Relaxed structures: PtPdTe2Se2

Sheets with different numbers of (100) layers were taken from layered PtPdTe2Se2, stacked as in the bulk. Indices refer to the conventional cell of the ordered crystal (Pm). On the hexagonal axes of the simpler crystal in which Pd and Pt aren't told apart, (100) is of the type {0001}. Each sheet stands free in vacuum, and its atoms and in-plane lattice relaxed.

PtPdTe2Se2 (Pm), relaxed in PBE+D3(BJ) (GPAW):
{"group": "Pm", "cell": {"a": 4.874, "b": 3.912, "c": 6.778, "beta": 90.12}, "sites": [["Pd", "1a", 0.9891, 0, 0.1671], ["Pt", "1b", 0.9926, 0.5, 0.6663], ["Se", "1a", 0.7283, 0, 0.8279], ["Se", "1b", 0.7355, 0.5, 0.3355], ["Te", "1a", 0.2809, 0, 0.5027], ["Te", "1b", 0.2736, 0.5, 0.0004]]}

PtPdTe2Se2 (Pm), relaxed in optB88-vdW (CP2K):
{"group": "Pm", "cell": {"a": 5.203, "b": 3.972, "c": 6.887, "beta": 90.19}, "sites": [["Pd", "1a", 0.987, 0, 0.1676], ["Pt", "1b", 0.9907, 0.5, 0.666], ["Se", "1a", 0.7398, 0, 0.8264], ["Se", "1b", 0.7466, 0.5, 0.3365], ["Te", "1a", 0.2721, 0, 0.5036], ["Te", "1b", 0.2638, 0.5, 0.9999]]}

A sheet of PtPdTe2Se2 (Pm), 1 layer, relaxed in PBE+D3(BJ) (GPAW):
6
Lattice="6.6382 0 0 0 3.8333 0 0 0 15.6896" pbc="T T F"
Te 3.323 0 6.476
Te 6.633 1.917 6.482
Pd 5.531 0 7.919
Pt 2.214 1.917 7.902
Se 1.12 0 9.216
Se 4.413 1.917 9.213

A sheet of PtPdTe2Se2 (Pm), 1 layer, relaxed in optB88-vdW (CP2K):
6
Lattice="6.7249 0 0 0 3.8842 0 0 0 15.6896" pbc="T T F"
Te 3.361 0 6.436
Te 6.724 1.942 6.441
Pd 5.602 0 7.931
Pt 2.243 1.942 7.917
Se 1.138 0 9.243
Se 4.468 1.942 9.241

A sheet of PtPdTe2Se2 (Pm), 2 layers, relaxed in PBE+D3(BJ) (GPAW):
12
Lattice="6.6876 0 0 0 3.8696 0 0 0 20.7981" pbc="T T F"
Te 3.305 0 6.543
Te 0.034 1.935 6.54
Pd 5.569 0 7.985
Pt 2.244 1.935 8.011
Se 4.46 1.935 9.249
Se 1.137 0 9.284
Te 3.354 0 11.542
Te 6.682 1.935 11.569
Pt 2.233 1.935 12.92
Pd 5.58 0 12.961
Se 1.157 0 14.234
Se 4.44 1.935 14.231

A sheet of PtPdTe2Se2 (Pm), 2 layers, relaxed in optB88-vdW (CP2K):
12
Lattice="6.7938 0 0 0 3.9251 0 0 0 20.7981" pbc="T T F"
Te 3.367 0 6.339
Te 0.035 1.963 6.343
Pd 5.661 0 7.834
Pt 2.284 1.963 7.851
Se 1.165 0 9.14
Se 4.526 1.963 9.112
Te 3.403 0 11.663
Te 6.788 1.963 11.691
Pd 5.664 0 13.143
Pt 2.265 1.963 13.099
Se 1.174 0 14.429
Se 4.501 1.963 14.425
